Relaxed structures: La4BBrCl4

Films of La4BBrCl4 were cut with (010) or (100) faces. Each has the bulk's composition, and bare surfaces. Indices refer to the conventional cell of the ordered crystal (C2/m). The in-plane lattice was held at the bulk's, and all atoms relaxed.

La4BBrCl4 (C2/m), relaxed in PBEsol:
{"group": "C2/m", "cell": {"a": 17.891, "b": 4.08, "c": 8.481, "beta": 105.47}, "sites": [["B", "2a", 0, 0, 0], ["Br", "2c", 0, 0, 0.5], ["Cl", "4i", 0.1683, 0.5, 0.8503], ["Cl", "4i", 0.1693, 0.5, 0.3283], ["La", "4i", 0.0013, 0.5, 0.2188], ["La", "4i", 0.1545, 0, 0.0869]]}

The (010) surface of La4BBrCl4 (C2/m), 8.2 Å film, relaxed in r2SCAN:
40
Lattice="17.7025 0.3222 0 -1.6373 8.4116 0 0 0 19.1204" pbc="T T F"
Cl 14.661 1.735 6.149
Cl 1.404 6.999 6.149
Cl 2.654 2.639 6.236
Cl 13.411 6.095 6.236
La -0.234 1.814 6.392
La 16.299 6.92 6.392
La 5.751 3.903 6.575
La 10.314 4.831 6.575
Br 8.851 0.161 6.862
B 8.033 4.367 7.22
B 0 0 8.113
Br -0.819 4.206 8.089
La 2.681 0.501 8.196
La 13.384 8.233 8.196
Cl 5.525 1.882 8.576
Cl 11.312 3.166 8.601
Cl 4.753 5.568 8.601
Cl 10.54 6.852 8.576
La 8.427 2.471 8.868
La 7.638 6.263 8.868
La 17.308 2.218 10.252
La -1.243 6.515 10.252
Cl 14.423 1.524 10.52
Cl 2.507 2.485 10.544
Cl 13.558 6.249 10.544
Cl 1.642 7.21 10.52
La 5.352 3.866 10.924
La 10.714 4.868 10.924
Br 8.851 0.161 11.032
B 8.033 4.367 11.007
B 0 0 11.901
Br -0.819 4.206 12.258
La 2.281 0.464 12.546
La 13.784 8.27 12.546
La 8.267 2.553 12.729
La 7.799 6.181 12.729
Cl 5.378 1.728 12.884
Cl 10.687 7.006 12.884
Cl 11.074 2.954 12.971
Cl 4.991 5.78 12.971

The (010) surface of La4BBrCl4 (C2/m), 8.2 Å film, relaxed in PBEsol:
40
Lattice="17.6372 -0.0012 0 -1.7827 8.2909 0 0 0 19.1204" pbc="T T F"
Cl 14.694 1.304 6.111
Cl 1.161 6.986 6.111
Cl 2.622 2.594 6.299
Cl 13.232 5.696 6.299
La -0.223 1.826 6.437
La 16.077 6.464 6.437
La 5.659 3.668 6.627
La 10.196 4.621 6.627
Br 8.819 -0.001 6.905
B 7.927 4.145 7.272
B 0 0 8.125
Br -0.891 4.145 8.114
La 2.65 0.485 8.243
La 13.205 7.804 8.243
Cl 5.478 1.69 8.605
Cl 11.16 2.944 8.601
Cl 4.694 5.345 8.601
Cl 10.377 6.599 8.605
La 8.326 2.259 8.89
La 7.529 6.031 8.89
La -0.399 1.886 10.23
La 16.253 6.403 10.23
Cl 14.404 1.199 10.519
Cl 2.45 2.455 10.515
Cl 13.405 5.835 10.515
Cl 1.45 7.09 10.519
La 5.277 3.659 10.878
La 10.577 4.63 10.878
Br 8.819 -0.001 11.007
B 7.927 4.145 10.996
B 0 0 11.849
Br -0.891 4.145 12.215
La 2.269 0.477 12.493
La 13.586 7.813 12.493
La 8.15 2.319 12.683
La 7.704 5.971 12.683
Cl 5.305 1.551 12.822
Cl 10.55 6.739 12.822
Cl 10.871 2.84 13.009
Cl 4.984 5.45 13.009

The (100) surface of La4BBrCl4 (C2/m), 8.6 Å film, relaxed in r2SCAN:
10
Lattice="4.1547 0 0 0 8.5678 0 0 0 18.8393" pbc="T T F"
Cl 0 0.413 6.448
Cl 0 4.395 6.438
La 2.077 2.405 6.798
La 0 0.546 9.424
B 2.077 2.411 9.42
La 0 4.277 9.415
Br 2.077 6.695 9.42
La 2.077 2.418 12.042
Cl 0 0.427 12.401
Cl 0 4.409 12.392

The (100) surface of La4BBrCl4 (C2/m), 8.6 Å film, relaxed in PBEsol:
10
Lattice="4.0801 0 0 0 8.4804 0 0 0 18.8393" pbc="T T F"
Cl 0 0.404 6.497
Cl 0 4.343 6.479
La 2.04 2.374 6.816
La 0 0.524 9.428
B 2.04 2.387 9.42
La 0 4.249 9.411
Br 2.04 6.627 9.42
La 2.04 2.399 12.024
Cl 0 4.369 12.342
Cl 0 0.431 12.36
